Cubic Sc4Rh4Te3S from first principles

Sc4Rh4Te3S was built from ScRhTe (F-43m) by replacing 25% of the Te by S in an ordered pattern.

The geometry is from r2SCAN (our DFT code, 500 eV cutoff) under symmetry constraints. Single-point runs followed with the hybrid HSE06 (VASP). Values from PBEsol (our DFT code) and the machine-learned potential PET-OMat-S follow a separate relaxation.

Computing times, on virtual CPUs of a shared Intel Xeon server
Method | k-points | One run
r2SCAN (our DFT code) | 4×4×4 | 1.9 min on 1 CPU
PBEsol (our DFT code) | 4×4×4 | 60 s on 1 CPU
r2SCAN+D3(BJ)-ATM (our DFT code) | 4×4×4 | 51 s on 1 CPU
HSE06 (VASP) | 2×2×2 | not given
HSE12 (VASP) | 2×2×2 | not given
PET-OMat-S | n/a | under 1 s on 1 CPU
PBEsol+DMFT (w2dynamics) | 6×6×6 | not given
One run is the wall time to compute the 12-atom cell from scratch, at fixed geometry with those k-points, plus any analysis of its bands, orbitals and charges, which differs between methods. DMFT's k-points and times are for primitive cells, which can have fewer atoms, and one run covers its bands and all the iterations of its loop.

Spin-orbit coupling is left out of the properties listed below, though the crystal holds Te. The formation energy's elemental references include the S8 molecule.

{"space_group": "P-43m (No. 215)", "abc_angstrom": [6.196, 6.196, 6.196], "angles": [90, 90, 90], "sites": [["Sc", "1a", 0, 0, 0], ["Sc", "3c", 0, 0.5, 0.5], ["Rh", "4e", 0.2542, 0.2542, 0.7458], ["S", "1b", 0.5, 0.5, 0.5], ["Te", "3d", 0, 0, 0.5]]}

Band gap (eV): r2SCAN gives 0.37, HSE06 gives 0.63, PBEsol gives 0.13
Formation energy (eV/atom): r2SCAN gives −1.168, PBEsol gives −1.062, PET-OMat-S gives −1.004
Volume per atom (Å³): r2SCAN gives 19.82, PBEsol gives 19.34, PET-OMat-S gives 20.13
Bulk modulus (GPa): PBEsol gives 124, PET-OMat-S gives 117
Harmonic-mean electron mass (m_e): r2SCAN gives 0.160
Harmonic-mean hole mass (m_e): r2SCAN gives 0.18
Shear modulus (GPa): PBEsol gives 47, PET-OMat-S gives 52

In r2SCAN the gap is direct in this ordered cell; the valence edge is mainly Sc d; the conduction edge is mainly Sc s, Te s and Rh s. Dynamical mean-field theory (PBEsol+DMFT in w2dynamics; U = 4.5 eV and J = 0.67 eV on Rh d; a static U of 3 eV on S p and 2 eV on Te p) describes the paramagnet at 600 K. Such results depend on U and J, and a gap is typically 0.6 eV off. The paramagnet is an insulator, whose gap is set by a wide band with few states. It has a gap of about 0.2 eV and no large unscreened d moment.

At 0 K, r2SCAN finds no imaginary vibration at the zone centre. Its r2SCAN energy of mixing from ScRhTe and ScRhS in the F-43m structure is +34 meV/atom.